Relaxed structures: AlB4Sb5

In AlB4Sb5, one Sb atom in 15 (site 2 of 5) was replaced by P, S or Se. All runs used one cell of 30 atoms, in which the atoms and the lattice relaxed.

AlB4Sb5 (Cm), relaxed in PBE (VASP):
{"group": "Cm", "cell": {"a": 6.635, "b": 3.831, "c": 16.234, "beta": 97.8}, "sites": [["Al", "2a", 0.0013, 0, 0.0043], ["B", "2a", 0.0939, 0.5, 0.7825], ["B", "2a", 0.1982, 0, 0.5947], ["B", "2a", 0.3022, 0.5, 0.4064], ["B", "2a", 0.4063, 0, 0.2183], ["Sb", "2a", 0.0575, 0, 0.1717], ["Sb", "2a", 0.1416, 0.5, 0.9253], ["Sb", "2a", 0.2455, 0, 0.7372], ["Sb", "2a", 0.3496, 0.5, 0.5489], ["Sb", "2a", 0.4537, 0, 0.3608]]}

P substituting for Sb (site 2 of 5) in AlB4Sb5 (Cm), 1 in 15, relaxed in PBE (VASP):
30
Lattice="-5.6689 -3.2729 -0.0018 -0.001 -6.5442 -0.0009 1.8936 1.0933 16.0176" pbc="T T T"
Al -3.822 -6.522 0.058
Al -5.629 -3.25 0.064
Al -1.891 -3.321 0.059
Sb -3.784 -6.539 2.75
Sb -1.887 -3.279 2.751
Sb 0.009 0.005 2.762
B -3.773 -4.364 3.521
B 0.002 -4.357 3.522
B -1.891 -1.092 3.504
Sb -3.771 -4.366 5.81
Sb 0.002 -4.354 5.811
Sb -1.893 -1.093 5.802
B -1.872 -5.463 6.554
B -3.791 -2.189 6.554
B 0.001 -2.161 6.555
Sb -1.871 -5.464 8.845
Sb -3.794 -2.19 8.845
Sb 0.001 -2.16 8.846
B -3.778 -6.543 9.523
B -1.888 -3.272 9.524
B 0.002 0.001 9.752
Sb -3.779 -6.544 11.779
Sb -1.888 -3.272 11.78
P 0.002 0.001 11.765
B 0.001 -4.597 12.427
B -3.982 -4.245 12.426
B -1.684 -0.972 12.427
Sb 0.003 -4.418 14.732
Sb -3.825 -4.333 14.731
Sb -1.841 -1.063 14.732

S substituting for Sb (site 2 of 5) in AlB4Sb5 (Cm), 1 in 15, relaxed in PBE (VASP):
30
Lattice="-5.7881 -3.3417 0.1022 -0.0573 -6.5842 0.0511 1.7117 0.9883 15.9293" pbc="T T T"
Al -0.109 -0.063 0.14
Sb -4.018 -6.669 2.817
Sb -2.054 -3.387 2.766
Sb -0.12 -0.069 2.797
B -0.137 -4.431 3.536
B -2.041 -1.178 3.515
B -3.963 -4.487 3.587
Sb -0.105 -4.416 5.824
Sb -2.008 -1.159 5.808
Sb -3.934 -4.467 5.875
B -2 -5.548 6.604
B -3.92 -2.263 6.566
B -0.073 -2.2 6.553
Sb -3.88 -2.24 8.837
Sb -1.98 -5.527 8.905
Sb -0.046 -2.193 8.854
B -1.979 -3.307 9.548
B -3.911 -6.645 9.599
B 0.051 0.029 9.665
S 0.119 0.069 11.619
Sb -2.093 -3.413 11.809
Sb -4.059 -6.69 11.86
B -0.106 -4.644 12.362
B -4.132 -4.354 12.413
B -2.42 -1.397 12.743
Sb -0.291 -4.621 14.657
Sb -4.205 -4.526 14.708
Sb -2.243 -1.295 14.911
Al -2.256 -5.566 16.021
Al -0.218 -2.414 15.97

Se substituting for Sb (site 2 of 5) in AlB4Sb5 (Cm), 1 in 15, relaxed in PBE (VASP):
30
Lattice="-5.7399 -3.3139 -0.0003 -0.0019 -6.6246 -0.0001 1.914 1.105 15.9929" pbc="T T T"
Al -3.845 -6.616 0.048
Al -1.914 -3.332 0.048
Al -5.726 -3.306 0.054
Sb -3.83 -6.624 2.742
Sb -1.913 -3.315 2.742
Sb 0.002 0.001 2.749
B -3.824 -4.419 3.496
B -0.001 -4.413 3.496
B -1.916 -1.106 3.49
Sb -3.823 -4.419 5.787
Sb 0 -4.412 5.787
Sb -1.916 -1.106 5.785
B -1.902 -5.528 6.521
B -3.836 -2.215 6.521
B 0 -2.194 6.522
Sb -1.911 -5.522 8.813
Sb -3.827 -2.209 8.812
Sb 0 -2.205 8.813
B -3.827 -6.625 9.506
B -1.912 -3.312 9.506
B 0.003 0.002 9.611
Sb -3.829 -6.625 11.771
Sb -1.914 -3.314 11.771
Se 0.002 0.001 11.763
B -3.835 -4.411 12.486
B 0 -4.426 12.486
B -1.909 -1.102 12.491
Sb -3.849 -4.405 14.758
Sb -0.001 -4.441 14.758
Sb -1.896 -1.094 14.761
